Relaxed structures: SrBe2P2

In SrBe2P2, every Sr atom was replaced by Ca or Ba. Each began in the structure of SrBe2P2, and the atoms and the lattice relaxed within its symmetry.

SrBe2P2 (P-3m1), relaxed in BEEF-vdW (VASP):
{"group": "P-3m1", "cell": {"a": 3.814, "c": 6.928}, "sites": [["Be", "2d", "1/3", "2/3", 0.3822], ["P", "2d", "1/3", "2/3", 0.7044], ["Sr", "1a", 0, 0, 0]]}

CaBe2P2 (P-3m1), relaxed in BEEF-vdW (VASP):
{"group": "P-3m1", "cell": {"a": 3.744, "c": 6.62}, "sites": [["Be", "2d", "1/3", "2/3", 0.3782], ["Ca", "1a", 0, 0, 0], ["P", "2d", "1/3", "2/3", 0.7153]]}

BaBe2P2 (P-3m1), relaxed in PBEsol (Quantum ESPRESSO):
{"group": "P-3m1", "cell": {"a": 3.82, "c": 7.225}, "sites": [["Ba", "1a", 0, 0, 0], ["Be", "2d", "1/3", "2/3", 0.3856], ["P", "2d", "1/3", "2/3", 0.6942]]}

BaBe2P2 (P-3m1), relaxed in BEEF-vdW (VASP):
{"group": "P-3m1", "cell": {"a": 3.863, "c": 7.285}, "sites": [["Ba", "1a", 0, 0, 0], ["Be", "2d", "1/3", "2/3", 0.3871], ["P", "2d", "1/3", "2/3", 0.6934]]}

CaBe2P2 (P-3m1), held on the lattice of SrBe2P2, relaxed in r2SCAN (VASP):
{"group": "P-3m1", "cell": {"a": 3.817, "c": 6.921}, "sites": [["Be", "2d", "1/3", "2/3", 0.3793], ["Ca", "1a", 0, 0, 0], ["P", "2d", "1/3", "2/3", 0.712]]}

CaBe2P2 (P-3m1), held on the lattice of SrBe2P2, relaxed in PBEsol (Quantum ESPRESSO):
{"group": "P-3m1", "cell": {"a": 3.776, "c": 6.846}, "sites": [["Be", "2d", "1/3", "2/3", 0.3784], ["Ca", "1a", 0, 0, 0], ["P", "2d", "1/3", "2/3", 0.7133]]}

CaBe2P2 (P-3m1), held on the lattice of SrBe2P2, relaxed in BEEF-vdW (VASP):
{"group": "P-3m1", "cell": {"a": 3.814, "c": 6.928}, "sites": [["Be", "2d", "1/3", "2/3", 0.3801], ["Ca", "1a", 0, 0, 0], ["P", "2d", "1/3", "2/3", 0.7115]]}
